Relaxed structures: NaZnAsO4

A uniaxial stress strained NaZnAsO4 along [100]. Positive strain is tensile. Indices refer to the conventional cell of the ordered crystal (I-4). The atoms and the rest of the lattice relaxed, so that the only stress is the imposed one.

NaZnAsO4 (I-4), relaxed in LDA (CP2K) (doubtful: it relaxed to a cell whose proportions differ from the given one's by over 8%):
{"group": "I-4", "cell": {"a": 5.112, "c": 7.068}, "sites": [["As", "2b", 0, 0, 0.5], ["Na", "2a", 0, 0, 0], ["O", "8g", 0.1786, 0.213, 0.6317], ["Zn", "2d", 0, 0.5, 0.75]]}

NaZnAsO4 (I-4), -2% uniaxial strain along [100], relaxed in r2SCAN (our DFT code) (doubtful: two programs disagree under PBEsol):
{"group": "C2", "cell": {"a": 7.095, "b": 7.865, "c": 4.982, "beta": 134.19}, "sites": [["As", "2a", 0, 0.4981, 0], ["Na", "2a", 0, 0.0077, 0], ["O", "4c", 0.1683, 0.6167, 0.3919], ["O", "4c", 0.2225, 0.3794, 0.0512], ["Zn", "2b", 0, 0.752, 0.5]]}

NaZnAsO4 (I-4), -2% uniaxial strain along [100], relaxed in PBEsol (our DFT code) (doubtful: two programs disagree under PBEsol):
{"group": "C2", "cell": {"a": 7.103, "b": 7.925, "c": 4.983, "beta": 134.21}, "sites": [["As", "2a", 0, 0.4982, 0], ["Na", "2a", 0, 0.007, 0], ["O", "4c", 0.1688, 0.617, 0.394], ["O", "4c", 0.2241, 0.3795, 0.0525], ["Zn", "2b", 0, 0.7519, 0.5]]}

NaZnAsO4 (I-4), -2% uniaxial strain along [100], relaxed in LDA (CP2K):
{"group": "C2", "cell": {"a": 7.116, "b": 7.255, "c": 5.011, "beta": 134.2}, "sites": [["As", "2a", 0, 0.4982, 0], ["Na", "2a", 0, 0.0085, 0], ["O", "4c", 0.1786, 0.6263, 0.3939], ["O", "4c", 0.2151, 0.369, 0.0336], ["Zn", "2b", 0, 0.7528, 0.5]]}

NaZnAsO4 (I-4), -1% uniaxial strain along [100], relaxed in r2SCAN (our DFT code) (doubtful: two programs disagree under PBEsol):
{"group": "C2", "cell": {"a": 7.141, "b": 7.789, "c": 5.033, "beta": 134.61}, "sites": [["As", "2a", 0, 0.499, 0], ["Na", "2a", 0, 0.0039, 0], ["O", "4c", 0.1688, 0.6185, 0.3912], ["O", "4c", 0.2219, 0.3796, 0.0517], ["Zn", "2b", 0, 0.751, 0.5]]}

NaZnAsO4 (I-4), -1% uniaxial strain along [100], relaxed in PBEsol (our DFT code) (doubtful: two programs disagree under PBEsol):
{"group": "C2", "cell": {"a": 7.147, "b": 7.855, "c": 5.034, "beta": 134.62}, "sites": [["As", "2a", 0, 0.4991, 0], ["Na", "2a", 0, 0.0035, 0], ["O", "4c", 0.1691, 0.6185, 0.3933], ["O", "4c", 0.2236, 0.3797, 0.0532], ["Zn", "2b", 0, 0.7509, 0.5]]}

NaZnAsO4 (I-4), -1% uniaxial strain along [100], relaxed in LDA (CP2K):
{"group": "C2", "cell": {"a": 7.18, "b": 7.178, "c": 5.062, "beta": 134.78}, "sites": [["As", "2a", 0, 0.4996, 0], ["Na", "2a", 0, 0.0009, 0], ["O", "4c", 0.1791, 0.6295, 0.3936], ["O", "4c", 0.2141, 0.3698, 0.0342], ["Zn", "2b", 0, 0.7509, 0.5]]}

NaZnAsO4 (I-4), +1% uniaxial strain along [100], relaxed in r2SCAN (our DFT code) (doubtful: two programs disagree under PBEsol):
{"group": "C2", "cell": {"a": 7.216, "b": 7.608, "c": 5.087, "beta": 134.64}, "sites": [["As", "2a", 0, 0.5009, 0], ["Na", "2a", 0, 0.996, 0], ["O", "4c", 0.1682, 0.3794, 0.3886], ["O", "4c", 0.2198, 0.6227, 0.0503], ["Zn", "2b", 0, 0.249, 0.5]]}

NaZnAsO4 (I-4), +1% uniaxial strain along [100], relaxed in PBEsol (our DFT code) (doubtful: two programs disagree under PBEsol):
{"group": "C2", "cell": {"a": 7.219, "b": 7.693, "c": 5.086, "beta": 134.65}, "sites": [["As", "2a", 0, 0.5009, 0], ["Na", "2a", 0, 0.9963, 0], ["O", "4c", 0.1683, 0.3796, 0.3907], ["O", "4c", 0.2218, 0.6222, 0.0523], ["Zn", "2b", 0, 0.249, 0.5]]}

NaZnAsO4 (I-4), +1% uniaxial strain along [100], relaxed in LDA (CP2K):
{"group": "C2", "cell": {"a": 7.281, "b": 6.948, "c": 5.134, "beta": 134.83}, "sites": [["As", "2a", 0, 0.5003, 0], ["Na", "2a", 0, 0.9996, 0], ["O", "4c", 0.177, 0.3663, 0.3888], ["O", "4c", 0.2114, 0.6342, 0.0339], ["Zn", "2b", 0, 0.2491, 0.5]]}

NaZnAsO4 (I-4), +2% uniaxial strain along [100], relaxed in r2SCAN (our DFT code) (doubtful: two programs disagree under PBEsol):
{"group": "C2", "cell": {"a": 7.25, "b": 7.502, "c": 5.096, "beta": 134.34}, "sites": [["As", "2a", 0, 0.5018, 0], ["Na", "2a", 0, 0.9921, 0], ["O", "4c", 0.1672, 0.3789, 0.3866], ["O", "4c", 0.2182, 0.6252, 0.0487], ["Zn", "2b", 0, 0.248, 0.5]]}

NaZnAsO4 (I-4), +2% uniaxial strain along [100], relaxed in PBEsol (our DFT code) (doubtful: two programs disagree under PBEsol):
{"group": "C2", "cell": {"a": 7.251, "b": 7.601, "c": 5.091, "beta": 134.33}, "sites": [["As", "2a", 0, 0.5018, 0], ["Na", "2a", 0, 0.9927, 0], ["O", "4c", 0.1673, 0.3794, 0.3889], ["O", "4c", 0.2204, 0.6244, 0.0509], ["Zn", "2b", 0, 0.2481, 0.5]]}

NaZnAsO4 (I-4), +2% uniaxial strain along [100], relaxed in LDA (CP2K):
{"group": "C2", "cell": {"a": 7.304, "b": 6.87, "c": 5.138, "beta": 134.44}, "sites": [["As", "2a", 0, 0.5014, 0], ["Na", "2a", 0, 0.9939, 0], ["O", "4c", 0.1752, 0.3662, 0.3863], ["O", "4c", 0.2104, 0.6373, 0.0335], ["Zn", "2b", 0, 0.2477, 0.5]]}

NaZnAsO4 (I-4), +2% uniaxial strain along [100], other dimensions held, relaxed in r2SCAN (our DFT code) (doubtful: two programs disagree under PBEsol):
{"group": "C2", "cell": {"a": 7.262, "b": 7.703, "c": 5.084, "beta": 134.43}, "sites": [["As", "2a", 0, 0.5019, 0], ["Na", "2a", 0, 0.993, 0], ["O", "4c", 0.1639, 0.3814, 0.3868], ["O", "4c", 0.2206, 0.622, 0.0548], ["Zn", "2b", 0, 0.2484, 0.5]]}

NaZnAsO4 (I-4), +2% uniaxial strain along [100], other dimensions held, relaxed in PBEsol (our DFT code) (doubtful: two programs disagree under PBEsol):
{"group": "C2", "cell": {"a": 7.263, "b": 7.778, "c": 5.085, "beta": 134.43}, "sites": [["As", "2a", 0, 0.5018, 0], ["Na", "2a", 0, 0.9937, 0], ["O", "4c", 0.1641, 0.3815, 0.3888], ["O", "4c", 0.2226, 0.6215, 0.0568], ["Zn", "2b", 0, 0.2485, 0.5]]}

NaZnAsO4 (I-4), +2% uniaxial strain along [100], other dimensions held, relaxed in LDA (CP2K):
{"group": "C2", "cell": {"a": 7.304, "b": 7.063, "c": 5.113, "beta": 134.43}, "sites": [["As", "2a", 0, 0.4981, 0], ["Na", "2a", 0, 0.0072, 0], ["O", "4c", 0.1732, 0.6299, 0.9585], ["O", "4c", 0.2126, 0.3663, 0.3876], ["Zn", "2b", 0, 0.7523, 0.5]]}
